Relaxed structures: ScCu2GaO4

Films of ScCu2GaO4 with (11-20) faces were cut to different thicknesses. Each has the bulk's composition, and bare surfaces. The in-plane lattice was held at the bulk's, and all atoms relaxed.

ScCu2GaO4 (P-3m1), relaxed in r2SCAN+D3(BJ):
{"group": "P-3m1", "cell": {"a": 3.077, "c": 11.395}, "sites": [["Cu", "2d", "1/3", "2/3", 0.7462], ["Ga", "1b", 0, 0, 0.5], ["O", "2d", "1/3", "2/3", 0.5847], ["O", "2d", "1/3", "2/3", 0.906], ["Sc", "1a", 0, 0, 0]]}

The (11-20) surface of ScCu2GaO4 (P-3m1), 4.6 Å film, relaxed in r2SCAN:
24
Lattice="11.411 0 0 0 5.3546 0 0 0 16.0884" pbc="T T F"
O 1.088 1.015 6.505
Sc 0 2.677 6.527
O 10.323 4.34 6.505
Cu 2.901 1.12 6.636
O 4.758 1.126 6.551
O 6.653 4.228 6.551
Cu 8.51 4.234 6.636
Ga 5.706 2.677 6.722
Sc 0 0 8.044
Ga 5.706 0 8.044
O 6.772 1.669 8.044
Cu 8.585 1.84 8.044
O 10.391 1.811 8.044
O 1.02 3.544 8.044
Cu 2.826 3.515 8.044
O 4.639 3.685 8.044
Ga 5.706 2.677 9.366
Cu 2.901 1.12 9.453
O 4.758 1.126 9.537
O 6.653 4.228 9.537
Cu 8.51 4.234 9.453
O 1.088 1.015 9.583
Sc 0 2.677 9.561
O 10.323 4.34 9.583

The (11-20) surface of ScCu2GaO4 (P-3m1), 4.6 Å film, relaxed in PBEsol:
24
Lattice="11.3612 0 0 0 5.3493 0 0 0 16.0884" pbc="T T F"
O 1.08 1.013 6.51
O 4.73 1.118 6.541
Sc 0 2.675 6.535
O 6.631 4.232 6.541
O 10.282 4.337 6.51
Cu 2.883 1.127 6.663
Ga 5.681 2.675 6.718
Cu 8.478 4.223 6.663
Sc 0 0 8.044
Ga 5.681 0 8.044
O 6.753 1.667 8.044
O 10.351 1.811 8.044
Cu 8.555 1.857 8.044
O 1.01 3.538 8.044
Cu 2.806 3.493 8.044
O 4.608 3.682 8.044
Cu 2.883 1.127 9.425
Ga 5.681 2.675 9.37
Cu 8.478 4.223 9.425
O 4.73 1.118 9.548
O 6.631 4.232 9.548
O 1.08 1.013 9.578
Sc 0 2.675 9.553
O 10.282 4.337 9.578

The (11-20) surface of ScCu2GaO4 (P-3m1), 4.6 Å film, relaxed in r2SCAN+D3(BJ):
24
Lattice="11.3931 0 0 0 5.329 0 0 0 16.0884" pbc="T T F"
O 1.086 1.003 6.502
O 4.751 1.115 6.55
Sc 0 2.664 6.524
O 6.643 4.214 6.55
O 10.307 4.326 6.502
Cu 2.896 1.108 6.638
Cu 8.497 4.221 6.638
Ga 5.697 2.664 6.719
Sc 0 0 8.044
Ga 5.697 0 8.044
O 6.762 1.663 8.044
Cu 8.572 1.825 8.044
O 10.375 1.806 8.044
O 1.018 3.523 8.044
Cu 2.821 3.504 8.044
O 4.631 3.666 8.044
Ga 5.697 2.664 9.369
Cu 2.896 1.108 9.451
O 4.751 1.115 9.539
O 6.643 4.214 9.539
Cu 8.497 4.221 9.451
O 1.086 1.003 9.586
Sc 0 2.664 9.565
O 10.307 4.326 9.586

The (11-20) surface of ScCu2GaO4 (P-3m1), 6.2 Å film, relaxed in r2SCAN:
32
Lattice="11.411 0 0 0 5.3546 0 0 0 17.6326" pbc="T T F"
O 1.105 1.017 6.463
O 4.768 1.146 6.529
O 6.643 4.209 6.529
O 10.306 4.337 6.463
Cu 2.913 1.116 6.624
Sc 0 2.677 6.575
Cu 8.498 4.238 6.624
Ga 5.706 2.677 6.932
Ga 5.706 0 7.799
Sc 0 0 7.857
O 10.383 1.795 8.023
O 1.028 3.559 8.023
O 6.741 1.657 8.15
Cu 8.572 1.754 8.168
Cu 2.839 3.601 8.168
O 4.67 3.698 8.15
Cu 2.839 0.923 9.465
O 4.67 1.02 9.482
O 6.741 4.334 9.482
Cu 8.572 4.431 9.465
O 1.028 0.882 9.61
O 10.383 4.473 9.61
Sc 0 2.677 9.775
Ga 5.706 2.677 9.833
Ga 5.706 0 10.7
Cu 8.498 1.561 11.009
Cu 2.913 3.794 11.009
Sc 0 0 11.058
O 6.643 1.531 11.103
O 4.768 3.823 11.103
O 10.306 1.66 11.17
O 1.105 3.695 11.17

The (11-20) surface of ScCu2GaO4 (P-3m1), 6.2 Å film, relaxed in PBEsol:
32
Lattice="11.3612 0 0 0 5.3493 0 0 0 17.6326" pbc="T T F"
O 1.099 1.017 6.472
O 4.741 1.138 6.519
O 6.62 4.211 6.519
O 10.262 4.332 6.472
Sc 0 2.675 6.589
Cu 2.897 1.125 6.658
Cu 8.465 4.225 6.658
Ga 5.681 2.675 6.926
Ga 5.681 0 7.811
Sc 0 0 7.859
O 10.342 1.794 8.028
O 1.019 3.556 8.028
O 6.719 1.663 8.159
Cu 8.542 1.763 8.193
Cu 2.819 3.587 8.193
O 4.642 3.687 8.159
Cu 2.819 0.912 9.439
Cu 8.542 4.437 9.439
O 4.642 1.012 9.474
O 6.719 4.337 9.474
O 1.019 0.881 9.605
O 10.342 4.468 9.605
Sc 0 2.675 9.774
Ga 5.681 2.675 9.822
Ga 5.681 0 10.707
Sc 0 0 11.044
Cu 8.465 1.55 10.975
Cu 2.897 3.799 10.975
O 6.62 1.536 11.114
O 4.741 3.813 11.114
O 10.262 1.658 11.161
O 1.099 3.692 11.161

The (11-20) surface of ScCu2GaO4 (P-3m1), 6.2 Å film, relaxed in r2SCAN+D3(BJ):
32
Lattice="11.3931 0 0 0 5.329 0 0 0 17.6326" pbc="T T F"
O 1.105 1.006 6.462
O 4.762 1.134 6.53
O 6.631 4.195 6.53
O 10.288 4.323 6.462
Cu 2.91 1.105 6.633
Sc 0 2.664 6.568
Cu 8.483 4.224 6.633
Ga 5.697 2.664 6.926
Ga 5.697 0 7.815
Sc 0 0 7.863
O 10.367 1.791 8.022
O 1.026 3.538 8.022
O 6.73 1.658 8.157
Cu 8.559 1.751 8.174
Cu 2.834 3.578 8.174
O 4.663 3.671 8.157
Cu 2.834 0.913 9.458
O 4.663 1.007 9.476
O 6.73 4.322 9.476
Cu 8.559 4.416 9.458
O 1.026 0.874 9.611
O 10.367 4.455 9.611
Sc 0 2.664 9.77
Ga 5.697 2.664 9.818
Ga 5.697 0 10.707
Cu 8.483 1.559 11
Cu 2.91 3.77 11
Sc 0 0 11.064
O 6.631 1.531 11.102
O 4.762 3.798 11.102
O 10.288 1.658 11.17
O 1.105 3.671 11.17

The (11-20) surface of ScCu2GaO4 (P-3m1), 7.7 Å film, relaxed in r2SCAN:
40
Lattice="11.411 0 0 0 5.3546 0 0 0 19.1769" pbc="T T F"
O 1.113 1.023 6.452
Sc 0 2.677 6.49
O 10.298 4.332 6.452
Cu 2.922 1.106 6.643
O 4.775 1.112 6.609
O 6.636 4.243 6.609
Cu 8.489 4.249 6.643
Ga 5.706 2.677 6.85
Sc 0 0 7.886
Ga 5.706 0 8.024
O 10.378 1.804 7.96
O 1.033 3.551 7.96
Cu 8.572 1.829 8.147
Cu 2.839 3.526 8.147
O 6.743 1.73 8.158
O 4.668 3.625 8.158
O 1.026 0.873 9.588
Cu 2.86 0.917 9.588
O 4.724 0.913 9.588
Sc 0 2.677 9.588
Ga 5.706 2.677 9.588
O 6.687 4.442 9.588
Cu 8.551 4.437 9.588
O 10.385 4.481 9.588
O 6.743 1.73 11.019
Cu 8.572 1.829 11.029
Cu 2.839 3.526 11.029
O 4.668 3.625 11.019
Ga 5.706 0 11.153
O 10.378 1.804 11.217
O 1.033 3.551 11.217
Sc 0 0 11.291
Ga 5.706 2.677 12.327
Cu 2.922 1.106 12.534
Cu 8.489 4.249 12.534
O 4.775 1.112 12.568
O 6.636 4.243 12.568
O 1.113 1.023 12.725
Sc 0 2.677 12.687
O 10.298 4.332 12.725

The (11-20) surface of ScCu2GaO4 (P-3m1), 7.7 Å film, relaxed in PBEsol:
40
Lattice="11.3612 0 0 0 5.3493 0 0 0 19.1769" pbc="T T F"
O 1.106 1.022 6.466
Sc 0 2.675 6.507
O 10.255 4.327 6.466
O 4.747 1.105 6.596
O 6.614 4.244 6.596
Cu 2.904 1.116 6.679
Cu 8.457 4.233 6.679
Ga 5.681 2.675 6.844
Sc 0 0 7.892
Ga 5.681 0 8.021
O 10.336 1.802 7.967
O 1.025 3.547 7.967
O 6.723 1.726 8.156
Cu 8.543 1.847 8.177
Cu 2.818 3.502 8.177
O 4.639 3.624 8.156
O 1.016 0.871 9.588
Cu 2.84 0.931 9.588
O 4.696 0.913 9.588
Sc 0 2.675 9.588
Ga 5.681 2.675 9.588
O 6.666 4.436 9.588
Cu 8.521 4.419 9.588
O 10.345 4.478 9.588
O 6.723 1.726 11.021
Cu 8.543 1.847 11
Cu 2.818 3.502 11
O 4.639 3.624 11.021
Ga 5.681 0 11.156
O 10.336 1.802 11.21
O 1.025 3.547 11.21
Sc 0 0 11.285
Ga 5.681 2.675 12.333
Cu 2.904 1.116 12.498
Cu 8.457 4.233 12.498
O 4.747 1.105 12.581
O 6.614 4.244 12.581
O 1.106 1.022 12.711
Sc 0 2.675 12.67
O 10.255 4.327 12.711

The (11-20) surface of ScCu2GaO4 (P-3m1), 7.7 Å film, relaxed in r2SCAN+D3(BJ):
40
Lattice="11.3931 0 0 0 5.329 0 0 0 19.1769" pbc="T T F"
O 1.111 1.012 6.452
Sc 0 2.664 6.489
O 10.282 4.317 6.452
O 4.767 1.102 6.611
O 6.626 4.227 6.611
Cu 2.917 1.095 6.655
Cu 8.476 4.234 6.655
Ga 5.697 2.664 6.85
Sc 0 0 7.89
Ga 5.697 0 8.027
O 10.361 1.798 7.962
O 1.033 3.531 7.962
O 6.732 1.721 8.161
Cu 8.559 1.816 8.161
Cu 2.834 3.513 8.161
O 4.661 3.608 8.161
O 1.026 0.866 9.588
Cu 2.856 0.909 9.588
O 4.716 0.908 9.588
Sc 0 2.664 9.588
Ga 5.697 2.664 9.588
O 6.678 4.421 9.588
Cu 8.537 4.42 9.588
O 10.367 4.463 9.588
O 6.732 1.721 11.016
Cu 8.559 1.816 11.016
Cu 2.834 3.513 11.016
O 4.661 3.608 11.016
Ga 5.697 0 11.15
O 10.361 1.798 11.215
O 1.033 3.531 11.215
Sc 0 0 11.287
Ga 5.697 2.664 12.327
Cu 2.917 1.095 12.522
Cu 8.476 4.234 12.522
O 4.767 1.102 12.566
O 6.626 4.227 12.566
O 1.111 1.012 12.725
Sc 0 2.664 12.688
O 10.282 4.317 12.725
